Relaxed structures: TiAl2

One point defect at a time was put into TiAl2: Al vacancy (site 1 of 3); C interstitial. The perfect cell has 36 atoms. Its lattice was held, and the atoms relaxed.

A neutral C interstitial in TiAl2 (Cmmm), 36-atom cell, relaxed in PBEsol (VASP):
{"group": "Amm2", "cell": {"a": 7.944, "b": 11.71, "c": 12.056}, "sites": [["Al", "2a", 0, 0, 0.1682], ["Al", "2b", 0.5, 0, 0.1683], ["Al", "4c", 0.2422, 0, 0.9932], ["Al", "4c", 0.249, 0, 0.338], ["Al", "4c", 0.2499, 0, 0.6662], ["Al", "4d", 0, 0.1661, 0.6668], ["Al", "4e", 0.5, 0.1642, 0.6681], ["Al", "8f", 0.2477, 0.1686, 0.8383], ["Al", "8f", 0.248, 0.1688, 0.1675], ["Al", "8f", 0.2482, 0.1649, 0.4928], ["C", "2b", 0.5, 0, 0.0017], ["Ti", "2a", 0, 0, 0.5106], ["Ti", "2a", 0, 0, 0.8235], ["Ti", "2b", 0.5, 0, 0.5096], ["Ti", "2b", 0.5, 0, 0.8226], ["Ti", "4d", 0, 0.1664, 0.3224], ["Ti", "4d", 0, 0.167, 0.0108], ["Ti", "4e", 0.5, 0.1673, 0.3205], ["Ti", "4e", 0.5, 0.1738, 0.0126]]}
